Relaxed structures: KNiF3

In KNiF3, every K atom was replaced by Rb or Tl. Each began in the structure of KNiF3, and the atoms and the lattice relaxed within its symmetry.

KNiF3 (Pm-3m), spin-polarized, relaxed in PBE+U (VASP):
{"group": "Pm-3m", "cell": {"a": 4.048}, "sites": [["F", "3c", 0, 0.5, 0.5], ["K", "1a", 0, 0, 0], ["Ni", "1b", 0.5, 0.5, 0.5]]}

RbNiF3 (Pm-3m), spin-polarized, relaxed in PBE (GPAW):
{"group": "Pm-3m", "cell": {"a": 4.125}, "sites": [["F", "3c", 0, 0.5, 0.5], ["Ni", "1b", 0.5, 0.5, 0.5], ["Rb", "1a", 0, 0, 0]]}

RbNiF3 (Pm-3m), spin-polarized, relaxed in PBE+U (VASP):
{"group": "Pm-3m", "cell": {"a": 4.117}, "sites": [["F", "3c", 0, 0.5, 0.5], ["Ni", "1b", 0.5, 0.5, 0.5], ["Rb", "1a", 0, 0, 0]]}

RbNiF3 (Pm-3m), spin-polarized, relaxed in RPBE (SIESTA):
{"group": "Pm-3m", "cell": {"a": 4.191}, "sites": [["F", "3c", 0, 0.5, 0.5], ["Ni", "1b", 0.5, 0.5, 0.5], ["Rb", "1a", 0, 0, 0]]}

TlNiF3 (Pm-3m), spin-polarized, relaxed in PBE (GPAW):
{"group": "Pm-3m", "cell": {"a": 4.14}, "sites": [["F", "3c", 0, 0.5, 0.5], ["Ni", "1b", 0.5, 0.5, 0.5], ["Tl", "1a", 0, 0, 0]]}

TlNiF3 (Pm-3m), spin-polarized, relaxed in RPBE (SIESTA):
{"group": "Pm-3m", "cell": {"a": 4.202}, "sites": [["F", "3c", 0, 0.5, 0.5], ["Ni", "1b", 0.5, 0.5, 0.5], ["Tl", "1a", 0, 0, 0]]}

RbNiF3 (Pm-3m), held on the lattice of KNiF3, spin-polarized, relaxed in PBE (GPAW):
{"group": "Pm-3m", "cell": {"a": 4.058}, "sites": [["F", "3c", 0, 0.5, 0.5], ["Ni", "1b", 0.5, 0.5, 0.5], ["Rb", "1a", 0, 0, 0]]}

RbNiF3 (Pm-3m), held on the lattice of KNiF3, spin-polarized, relaxed in RPBE (SIESTA):
{"group": "Pm-3m", "cell": {"a": 4.126}, "sites": [["F", "3c", 0, 0.5, 0.5], ["Ni", "1b", 0.5, 0.5, 0.5], ["Rb", "1a", 0, 0, 0]]}
